Crystal record: HfZrPtTe4S2 (Cm)

This crystal was derived from HfZrPtSe6 (Cm; itself made from PtSe2 by substitution) by replacing Se by S, then replacing 66.7% of the S by Te in an ordered pattern.

Method
Our DFT code relaxed the cell in r2SCAN+rVV10, with our DFT code's soft PAW datasets, plane waves to 500 eV, Gaussian smearing of 0.1 eV. That geometry also served for the hybrid HSE06 (our DFT code). A copy was also relaxed with rVV10 (our DFT code).

Computing times, on virtual CPUs of a shared AMD EPYC server
Method | k-points | One run
r2SCAN+rVV10 (our DFT code) | 9×9×4 | 2.5 min on 2 CPUs
r2SCAN+rVV10 (VASP) | 9×9×4 | not given
rVV10 (our DFT code) | 9×9×4 | 3.2 min on 1 CPU
LAK (VASP) | 9×9×4 | not given
OFR2 (VASP) | 9×9×4 | not given
HSE06 (our DFT code) | 9×9×4 | 1.8 min on 16 CPUs
One run is the wall time to compute the 9-atom cell from scratch, at fixed geometry with those k-points, plus any analysis of its bands, orbitals and charges, which differs between methods.

The cell's proportions changed by 24% as it relaxed. The formation energy's elemental references include the S8 molecule. HSE06 tends to make a metal's bands too wide and its moments too large, so a GGA is often nearer to measurement. The density of states is a broadened average over interpolated bands, and can be 20% or more from the value at the Fermi level itself.

Structure
The crystal is monoclinic (Cm). Its primitive cell in extended XYZ format, in Å:
9
Lattice="8.2883 -1.8794 -0.1214 8.2883 1.8794 -0.1214 -2.7207 0 7.9752" pbc="T T T"
Te 2.598 0 0.609
Te 11.122 0 7.219
Te 0.865 0 4.53
Te 12.869 0 3.241
S 6.193 0 6.259
S 7.864 0 1.24
Zr 3.857 0 5.458
Hf 10.059 0 2.516
Pt 13.853 0 7.59

Properties
Formation energy (eV/atom): r2SCAN+rVV10 gives −0.846, rVV10 gives −0.696
Volume per atom (Å³): r2SCAN+rVV10 gives 27.47, rVV10 gives 28.11
Density of states within 0.4 eV of E_F (states/eV per atom): r2SCAN+rVV10 gives 0.32, HSE06 gives 0.23, rVV10 gives 0.38

It has no band gap in r2SCAN+rVV10. It has none in HSE06 either.